Relaxed structures: Ta5Pd

Films of Ta5Pd with (010) faces were cut to different thicknesses. Each has the bulk's composition, and bare surfaces. Indices refer to the conventional cell of the ordered crystal (Cmmm). On the cubic axes of the simpler crystal in which Pd and Ta aren't told apart, (010) is of the type {110}. The in-plane lattice was held at the bulk's, and all atoms relaxed.

The (010) surface of Ta5Pd (Cmmm), 6.7 Å film, relaxed in r2SCAN (VASP):
6
Lattice="3.3121 0 0 0 4.6784 0 0 0 17.5097" pbc="T T F"
Ta 1.656 2.339 6.525
Ta 0 0 6.586
Pd 1.656 0 8.755
Ta 0 2.339 8.755
Ta 0 0 10.924
Ta 1.656 2.339 10.985

The (010) surface of Ta5Pd (Cmmm), 6.7 Å film, relaxed in PBEsol (GPAW):
6
Lattice="3.3048 0 0 0 4.6138 0 0 0 17.5097" pbc="T T F"
Ta 1.652 2.307 6.542
Ta 0 0 6.596
Pd 1.652 0 8.755
Ta 0 2.307 8.755
Ta 0 0 10.914
Ta 1.652 2.307 10.968

The (010) surface of Ta5Pd (Cmmm), 13.5 Å film, relaxed in r2SCAN (VASP):
12
Lattice="3.3121 0 0 0 4.6784 0 0 0 24.239" pbc="T T F"
Ta 1.656 2.339 6.5
Ta 0 0 6.615
Ta 0 2.339 8.689
Pd 1.656 0 8.775
Ta 0 0 11.04
Ta 1.656 2.339 10.956
Ta 0 2.339 13.199
Ta 1.656 0 13.283
Pd 1.656 2.339 15.464
Ta 0 0 15.55
Ta 0 2.339 17.624
Ta 1.656 0 17.739

The (010) surface of Ta5Pd (Cmmm), 13.5 Å film, relaxed in PBEsol (GPAW):
12
Lattice="3.3048 0 0 0 4.6138 0 0 0 24.239" pbc="T T F"
Ta 1.652 2.307 6.522
Ta 0 0 6.635
Ta 0 2.307 8.7
Pd 1.652 0 8.798
Ta 0 0 11.033
Ta 1.652 2.307 10.96
Ta 0 2.307 13.206
Ta 1.652 0 13.279
Pd 1.652 2.307 15.441
Ta 0 0 15.539
Ta 0 2.307 17.604
Ta 1.652 0 17.717

The (010) surface of Ta5Pd (Cmmm), 20.2 Å film, relaxed in r2SCAN (VASP):
18
Lattice="3.3121 0 0 0 4.6784 0 0 0 30.9682" pbc="T T F"
Ta 1.656 2.339 6.5
Ta 0 0 6.592
Ta 0 2.339 8.677
Pd 1.656 0 8.752
Ta 1.656 2.339 10.945
Ta 0 0 11.016
Ta 0 2.339 13.208
Ta 1.656 0 13.259
Ta 0 0 15.484
Pd 1.656 2.339 15.484
Ta 1.656 0 17.71
Ta 0 2.339 17.76
Ta 0 0 19.952
Ta 1.656 2.339 20.023
Pd 1.656 0 22.216
Ta 0 2.339 22.291
Ta 0 0 24.377
Ta 1.656 2.339 24.468

The (010) surface of Ta5Pd (Cmmm), 20.2 Å film, relaxed in PBEsol (GPAW):
18
Lattice="3.3048 0 0 0 4.6138 0 0 0 30.9682" pbc="T T F"
Ta 1.652 2.307 6.538
Ta 0 0 6.631
Ta 0 2.307 8.705
Pd 1.652 0 8.793
Ta 0 0 11.029
Ta 1.652 2.307 10.963
Ta 0 2.307 13.225
Ta 1.652 0 13.271
Ta 0 0 15.484
Pd 1.652 2.307 15.484
Ta 1.652 0 17.697
Ta 0 2.307 17.744
Ta 0 0 19.939
Ta 1.652 2.307 20.005
Pd 1.652 0 22.176
Ta 0 2.307 22.263
Ta 0 0 24.337
Ta 1.652 2.307 24.431
